Relaxed structures: NbW2ReS8

In NbW2ReS8, every W atom was replaced by Ti, V, Mo or Ta. Each began in the structure of NbW2ReS8, and the atoms and the lattice relaxed within its symmetry.

NbMo2ReS8 (P3m1), spin-polarized, unstable to distortion according to a learned potential, relaxed in PBE+D3(BJ) (VASP):
{"group": "P3m1", "cell": {"a": 3.199, "c": 23.703}, "sites": [["Mo", "1a", 0, 0, 0.377], ["Mo", "1c", "2/3", "1/3", 0.1243], ["Nb", "1a", 0, 0, 0.872], ["Re", "1c", "2/3", "1/3", 0.6267], ["S", "1a", 0, 0, 0.0589], ["S", "1a", 0, 0, 0.1895], ["S", "1a", 0, 0, 0.5632], ["S", "1a", 0, 0, 0.6911], ["S", "1c", "2/3", "1/3", 0.3115], ["S", "1c", "2/3", "1/3", 0.4423], ["S", "1c", "2/3", "1/3", 0.8042], ["S", "1c", "2/3", "1/3", 0.9393]]}

NbTi2ReS8 (P3m1), held on the lattice of NbW2ReS8, spin-polarized, relaxed in PBE+D3(BJ) (VASP):
{"group": "P3m1", "cell": {"a": 3.2, "c": 23.768}, "sites": [["Nb", "1a", 0, 0, 0.8717], ["Re", "1c", "2/3", "1/3", 0.6244], ["S", "1a", 0, 0, 0.0608], ["S", "1a", 0, 0, 0.1898], ["S", "1a", 0, 0, 0.5605], ["S", "1a", 0, 0, 0.6883], ["S", "1c", "2/3", "1/3", 0.3147], ["S", "1c", "2/3", "1/3", 0.4436], ["S", "1c", "2/3", "1/3", 0.8039], ["S", "1c", "2/3", "1/3", 0.9387], ["Ti", "1a", 0, 0, 0.3783], ["Ti", "1c", "2/3", "1/3", 0.1253]]}
